Relaxed structures: NiTa2O6

In NiTa2O6, a fraction x of the O atoms was replaced by S. Every composition used one cell of 18 atoms with 12 of these sites, and the atoms and the lattice relaxed.

NiTa2O6 (P42/mnm), spin-polarized, relaxed in HSE12:
{"group": "P4_2/mnm", "cell": {"a": 4.719, "c": 9.1}, "sites": [["Ni", "2a", 0, 0, 0], ["O", "4f", 0.1888, 0.8112, 0.5], ["O", "8j", 0.203, 0.797, 0.1751], ["Ta", "4e", 0, 0, 0.3314]]}

NiTa2S2O4 (Cm), spin-polarized, unstable to distortion according to a learned potential, relaxed in PBEsol (doubtful):
{"group": "Cm", "cell": {"a": 8.421, "b": 6.56, "c": 9.271, "beta": 92.17}, "sites": [["Ni", "2a", 0.0172, 0, 0.9975], ["Ni", "2a", 0.0221, 0.5, 0.4943], ["O", "2a", 0.1062, 0.5, 0.9858], ["O", "2a", 0.2723, 0, 0.6918], ["O", "4b", 0.0113, 0.1948, 0.1762], ["O", "4b", 0.0141, 0.1927, 0.5063], ["O", "4b", 0.4868, 0.3059, 0.8194], ["S", "2a", 0.2056, 0.5, 0.6656], ["S", "2a", 0.2267, 0.5, 0.3326], ["S", "2a", 0.2785, 0, 0], ["S", "2a", 0.3063, 0, 0.3472], ["Ta", "2a", 0.005, 0.5, 0.1663], ["Ta", "2a", 0.0068, 0, 0.3344], ["Ta", "2a", 0.0516, 0, 0.6723], ["Ta", "2a", 0.4772, 0, 0.8086]]}

NiTa2S2O4 (Cm), spin-polarized, unstable to distortion according to a learned potential, relaxed in HSE06:
{"group": "Cm", "cell": {"a": 8.355, "b": 6.619, "c": 9.404, "beta": 91.48}, "sites": [["Ni", "2a", 0.002, 0.5, 0.5042], ["Ni", "2a", 0.0072, 0, 0.9957], ["O", "2a", 0.1152, 0.5, 0.9925], ["O", "2a", 0.2959, 0, 0.679], ["O", "4b", 0.0134, 0.1825, 0.5077], ["O", "4b", 0.4984, 0.3072, 0.8144], ["O", "4b", 0.4995, 0.3041, 0.1792], ["S", "2a", 0.2084, 0.5, 0.6723], ["S", "2a", 0.2119, 0.5, 0.3373], ["S", "2a", 0.2787, 0, 0.995], ["S", "2a", 0.294, 0, 0.3386], ["Ta", "2a", 0.0011, 0.5, 0.1631], ["Ta", "2a", 0.003, 0, 0.3357], ["Ta", "2a", 0.0686, 0, 0.6688], ["Ta", "2a", 0.4916, 0, 0.8151]]}

Ni2Ta4S7O5 (Amm2), spin-polarized, relaxed in PBEsol:
{"group": "Amm2", "cell": {"a": 9.829, "b": 7.827, "c": 8.596}, "sites": [["Ni", "2a", 0, 0, 0.8932], ["Ni", "2b", 0.5, 0, 0.4917], ["O", "2b", 0.5, 0, 0.8908], ["O", "4c", 0.1826, 0, 0.8873], ["O", "4c", 0.204, 0, 0.1989], ["S", "2b", 0.5, 0, 0.2252], ["S", "4d", 0, 0.2215, 0.4419], ["S", "8f", 0.331, 0.1818, 0.5297], ["Ta", "4c", 0.1631, 0, 0.4023], ["Ta", "4c", 0.3338, 0, 0.0099]]}

Ni2Ta4S7O5 (Amm2), spin-polarized, relaxed in HSE12 (doubtful):
{"group": "Amm2", "cell": {"a": 9.87, "b": 7.958, "c": 8.876}, "sites": [["Ni", "2a", 0, 0, 0.9039], ["Ni", "2b", 0.5, 0, 0.4949], ["O", "2b", 0.5, 0, 0.9009], ["O", "4c", 0.1863, 0, 0.8963], ["O", "4c", 0.2045, 0, 0.1968], ["S", "2b", 0.5, 0, 0.2234], ["S", "4d", 0, 0.2145, 0.4355], ["S", "8f", 0.3274, 0.1807, 0.5262], ["Ta", "4c", 0.1638, 0, 0.3931], ["Ta", "4c", 0.3345, 0, 0.0142]]}

Ni2Ta4S7O5 (Amm2), spin-polarized, relaxed in HSE06 (doubtful):
{"group": "Amm2", "cell": {"a": 9.883, "b": 7.951, "c": 8.912}, "sites": [["Ni", "2a", 0, 0, 0.9047], ["Ni", "2b", 0.5, 0, 0.4926], ["O", "2b", 0.5, 0, 0.9024], ["O", "4c", 0.1857, 0, 0.898], ["O", "4c", 0.2049, 0, 0.1976], ["S", "2b", 0.5, 0, 0.2239], ["S", "4d", 0, 0.2153, 0.4338], ["S", "8f", 0.328, 0.1807, 0.5251], ["Ta", "4c", 0.1639, 0, 0.3932], ["Ta", "4c", 0.3344, 0, 0.0152]]}

Ni2Ta4S11O (Cm), unstable to distortion according to a learned potential, relaxed in PBEsol:
{"group": "Cm", "cell": {"a": 7.968, "b": 7.954, "c": 10.274, "beta": 92.33}, "sites": [["Ni", "2a", 0.0217, 0, 0.9916], ["Ni", "2a", 0.4886, 0, 0.499], ["O", "2a", 0.277, 0.5, 0.2], ["S", "2a", 0.186, 0, 0.1666], ["S", "2a", 0.2031, 0, 0.4903], ["S", "2a", 0.2071, 0, 0.8291], ["S", "2a", 0.2773, 0.5, 0.4975], ["S", "2a", 0.3191, 0.5, 0.8362], ["S", "4b", 0.0033, 0.3099, 0.6633], ["S", "4b", 0.0079, 0.2804, 0.0044], ["S", "4b", 0.4799, 0.1925, 0.3337], ["Ta", "2a", 0.0034, 0, 0.6505], ["Ta", "2a", 0.0136, 0.5, 0.8499], ["Ta", "2a", 0.0465, 0.5, 0.1603], ["Ta", "2a", 0.4744, 0.5, 0.326]]}

NiTa2S6 (P42/mnm), unstable to distortion according to a learned potential, relaxed in PBEsol:
{"group": "P4_2/mnm", "cell": {"a": 5.66, "c": 10.345}, "sites": [["Ni", "2a", 0, 0, 0], ["S", "4f", 0.2171, 0.7829, 0.5], ["S", "8j", 0.1909, 0.8091, 0.1644], ["Ta", "4e", 0, 0, 0.3469]]}

NiTa2S6 (P42/mnm), unstable to distortion according to a learned potential, relaxed in HSE12:
{"group": "P4_2/mnm", "cell": {"a": 5.849, "c": 10.213}, "sites": [["Ni", "2a", 0, 0, 0], ["S", "4f", 0.2014, 0.7986, 0.5], ["S", "8j", 0.1911, 0.8089, 0.1622], ["Ta", "4e", 0, 0, 0.3386]]}

NiTa2S6 (P42/mnm), unstable to distortion according to a learned potential, relaxed in HSE06:
{"group": "P4_2/mnm", "cell": {"a": 5.819, "c": 10.245}, "sites": [["Ni", "2a", 0, 0, 0], ["S", "4f", 0.2047, 0.7953, 0.5], ["S", "8j", 0.1907, 0.8093, 0.1623], ["Ta", "4e", 0, 0, 0.3409]]}
